Relaxed structures: ZnTe

The amount of Hg in ZnTe was varied, by putting it in place of one Zn atom in cells of 54, 24 and 12 atoms. In each cell the atoms and the lattice relaxed.

Hg substituting for Zn in ZnTe (P6422), 3.7% Hg, relaxed in HSE06:
54
Lattice="-6.4724 3.7531 -9.749 -6.4724 -3.7531 9.749 0 7.5059 9.7489" pbc="T T T"
Te -7.533 1.877 -4.877
Zn -9.698 1.875 -3.255
Zn -7.584 5.657 -3.253
Zn -5.392 1.857 -3.227
Te -8.623 3.767 -1.651
Te -4.312 3.749 -1.628
Te -6.496 7.506 -1.625
Zn -7.521 1.902 -0.03
Zn -3.226 1.878 0.006
Zn -5.4 5.629 -0.012
Te -9.684 1.987 1.549
Te -5.39 1.871 1.621
Te -1.061 1.876 1.628
Te -7.553 5.629 1.621
Te -3.237 5.621 1.617
Te -5.407 9.272 1.559
Hg -10.783 0 3.25
Zn -6.482 0 3.25
Zn -2.144 0 3.25
Zn -4.316 3.75 3.239
Zn -8.618 3.775 3.259
Zn -6.482 7.484 3.261
Te -5.39 -1.871 4.879
Te -7.567 1.875 4.867
Te -3.248 1.876 4.86
Te -11.879 1.987 4.94
Te -9.71 5.638 4.882
Te -5.395 5.616 4.874
Te -1.081 5.63 4.878
Te -3.212 9.272 4.95
Zn -7.521 -1.902 6.53
Zn -9.705 1.888 6.522
Zn -5.405 1.889 6.488
Zn -11.872 5.629 6.511
Zn -7.55 5.632 6.497
Zn -3.239 5.637 6.506
Te -6.475 0.011 8.117
Te -8.612 3.753 8.124
Te -4.32 3.753 8.124
Te -10.784 7.51 8.127
Te -6.475 7.495 8.131
Te -2.151 7.492 8.15
Zn -5.392 -1.857 9.726
Zn -3.239 1.869 9.742
Zn -9.705 5.618 9.726
Zn -7.55 1.873 9.751
Zn -5.405 5.617 9.76
Zn -1.112 5.602 9.752
Te -5.395 1.89 11.374
Te -7.567 5.63 11.381
Te -3.248 5.629 11.389
Zn -6.482 0.022 12.987
Zn -8.618 3.731 12.989
Zn -4.316 3.756 13.01

Hg substituting for Zn in ZnTe (P6422), 3.7% Hg, relaxed in PBEsol:
54
Lattice="-6.3977 3.7111 -9.5909 -6.3977 -3.7111 9.5909 0 7.4228 9.5911" pbc="T T T"
Te -7.442 1.86 -4.798
Zn -5.332 1.838 -3.168
Zn -9.584 1.853 -3.205
Zn -7.502 5.599 -3.205
Te -8.522 3.726 -1.628
Te -4.262 3.707 -1.599
Te -6.428 7.423 -1.598
Zn -7.431 1.883 -0.035
Zn -3.186 1.858 0.008
Zn -5.34 5.567 -0.013
Te -9.572 1.979 1.514
Te -5.344 9.159 1.527
Te -5.328 1.85 1.594
Te -1.044 1.851 1.601
Te -7.466 5.568 1.597
Te -3.202 5.559 1.589
Hg -10.647 0 3.197
Zn -6.406 0 3.197
Zn -2.117 0 3.197
Zn -8.515 3.733 3.211
Zn -4.267 3.709 3.183
Zn -6.407 7.401 3.211
Te -5.328 -1.85 4.8
Te -7.485 1.85 4.788
Te -3.214 1.855 4.777
Te -9.599 5.575 4.805
Te -5.333 5.552 4.795
Te -1.069 5.566 4.797
Te -11.741 1.975 4.867
Te -3.174 9.155 4.88
Zn -7.431 -1.883 6.429
Zn -9.593 1.867 6.423
Zn -5.346 1.874 6.382
Zn -11.738 5.567 6.407
Zn -7.464 5.572 6.39
Zn -3.202 5.577 6.401
Te -6.401 0.014 7.984
Te -8.507 3.711 7.993
Te -4.268 3.711 7.993
Te -10.659 7.427 7.994
Te -6.401 7.409 8.001
Te -2.124 7.408 8.022
Zn -5.332 -1.838 9.562
Zn -3.202 1.846 9.584
Zn -7.464 1.851 9.595
Zn -5.346 5.549 9.604
Zn -1.105 5.535 9.599
Zn -9.593 5.555 9.562
Te -5.333 1.871 11.19
Te -7.485 5.573 11.197
Te -3.214 5.568 11.208
Zn -6.407 0.022 12.774
Zn -8.515 3.689 12.774
Zn -4.267 3.714 12.802

Hg substituting for Zn in ZnTe (P6422), 3.7% Hg, relaxed in r2SCAN:
54
Lattice="-6.449 3.7425 -9.7408 -6.449 -3.7425 9.7408 0 7.4844 9.7406" pbc="T T T"
Te -7.501 1.875 -4.875
Zn -9.661 1.871 -3.255
Zn -7.559 5.644 -3.252
Zn -5.371 1.852 -3.221
Te -8.59 3.76 -1.654
Te -4.295 3.737 -1.626
Te -6.476 7.485 -1.624
Zn -7.492 1.899 -0.035
Zn -3.212 1.871 0.008
Zn -5.381 5.612 -0.013
Te -9.647 1.993 1.539
Te -5.371 1.865 1.619
Te -1.052 1.868 1.628
Te -7.526 5.613 1.621
Te -3.225 5.603 1.615
Te -5.388 9.235 1.551
Hg -10.743 0 3.247
Zn -6.461 0 3.247
Zn -2.134 0 3.247
Zn -4.301 3.738 3.235
Zn -8.587 3.766 3.258
Zn -6.457 7.461 3.259
Te -5.371 -1.866 4.875
Te -7.544 1.867 4.862
Te -3.238 1.871 4.854
Te -11.837 1.992 4.943
Te -9.674 5.624 4.878
Te -5.376 5.598 4.87
Te -1.077 5.614 4.873
Te -3.198 9.233 4.955
Zn -7.492 -1.899 6.529
Zn -9.671 1.882 6.52
Zn -5.388 1.883 6.481
Zn -11.83 5.614 6.506
Zn -7.523 5.616 6.492
Zn -3.227 5.62 6.502
Te -6.452 0.011 8.111
Te -8.581 3.742 8.117
Te -4.306 3.742 8.117
Te -10.744 7.49 8.119
Te -6.452 7.474 8.124
Te -2.141 7.467 8.147
Zn -5.371 -1.852 9.715
Zn -7.523 1.868 9.743
Zn -3.227 1.865 9.733
Zn -9.671 5.602 9.714
Zn -1.11 5.582 9.745
Zn -5.388 5.601 9.753
Te -5.376 1.887 11.365
Te -7.544 5.617 11.372
Te -3.238 5.613 11.38
Zn -6.457 0.023 12.975
Zn -8.587 3.719 12.977
Zn -4.301 3.746 12.999

Hg substituting for Zn in ZnTe (P6422), 8.33% Hg, relaxed in HSE06:
{"group": "C222", "cell": {"a": 8.636, "b": 15.098, "c": 9.775}, "sites": [["Hg", "2a", 0, 0, 0], ["Te", "2c", 0, 0.5, 0.5], ["Te", "2d", 0, 0, 0.5], ["Te", "4k", 0.25, 0.25, 0.4979], ["Te", "8l", 0.1272, 0.3761, 0.1663], ["Te", "8l", 0.1273, 0.1315, 0.8262], ["Zn", "2b", 0, 0.5, 0], ["Zn", "4k", 0.25, 0.25, 0.0025], ["Zn", "8l", 0.1211, 0.3735, 0.6649], ["Zn", "8l", 0.125, 0.1251, 0.3353]]}

Hg substituting for Zn in ZnTe (P6422), 8.33% Hg, relaxed in PBEsol:
{"group": "C222", "cell": {"a": 8.535, "b": 14.938, "c": 9.619}, "sites": [["Hg", "2a", 0, 0, 0], ["Te", "2c", 0, 0.5, 0.5], ["Te", "2d", 0, 0, 0.5], ["Te", "4k", 0.25, 0.25, 0.4976], ["Te", "8l", 0.1275, 0.1323, 0.8255], ["Te", "8l", 0.1276, 0.3764, 0.1663], ["Zn", "2b", 0, 0.5, 0], ["Zn", "4k", 0.25, 0.25, 0.0032], ["Zn", "8l", 0.1204, 0.3732, 0.6646], ["Zn", "8l", 0.125, 0.125, 0.3355]]}

Hg substituting for Zn in ZnTe (P6422), 8.33% Hg, relaxed in r2SCAN:
{"group": "C222", "cell": {"a": 8.601, "b": 15.065, "c": 9.771}, "sites": [["Hg", "2a", 0, 0, 0], ["Te", "2c", 0, 0.5, 0.5], ["Te", "2d", 0, 0, 0.5], ["Te", "4k", 0.25, 0.25, 0.4973], ["Te", "8l", 0.1276, 0.1322, 0.8255], ["Te", "8l", 0.1276, 0.3764, 0.1661], ["Zn", "2b", 0, 0.5, 0], ["Zn", "4k", 0.25, 0.25, 0.0027], ["Zn", "8l", 0.1208, 0.3734, 0.6646], ["Zn", "8l", 0.1249, 0.1251, 0.3354]]}

Hg substituting for Zn in ZnTe (P6422), 16.7% Hg, relaxed in HSE06:
12
Lattice="4.3075 0 0 -2.1537 3.8093 0.06 0 0.31 19.8443" pbc="T T T"
Te 3.188 1.965 1.446
Hg 0.768 3.852 3.373
Te 1.034 1.929 5.24
Zn -1.131 2.269 6.816
Te 2.111 0.288 8.405
Zn 1.003 2.139 10.034
Te 3.163 2.131 11.658
Zn -0.057 4.007 13.295
Te 1.01 2.074 14.872
Zn 3.157 2.065 16.496
Te -0.042 3.917 18.125
Zn 1.023 1.935 19.714

Hg substituting for Zn in ZnTe (P6422), 16.7% Hg, relaxed in PBEsol:
12
Lattice="4.2538 0 0 -2.1269 3.7549 0.0412 0 0.2129 19.4808" pbc="T T T"
Te -1.11 2.014 1.436
Hg 0.726 3.781 3.293
Te 1.017 1.794 5.11
Zn -1.126 2.164 6.662
Te 2.101 0.203 8.237
Zn 0.994 2.026 9.831
Te 3.129 2.034 11.431
Zn -0.044 3.888 13.034
Te 1.002 1.987 14.596
Zn 3.121 1.995 16.196
Te -0.026 3.818 17.79
Zn 1 1.857 19.364

Hg substituting for Zn in ZnTe (P6422), 16.7% Hg, relaxed in r2SCAN:
12
Lattice="4.2891 0 0 -2.1445 3.7976 0.0584 0 0.3006 19.8519" pbc="T T T"
Te 3.169 1.969 1.433
Hg 0.785 3.839 3.373
Te 1.024 1.911 5.254
Zn -1.131 2.253 6.825
Te 2.1 0.277 8.415
Zn 1 2.123 10.04
Te 3.151 2.118 11.663
Zn -0.055 3.989 13.299
Te 1.006 2.062 14.875
Zn 3.145 2.057 16.499
Te -0.044 3.904 18.124
Zn 1.013 1.928 19.714
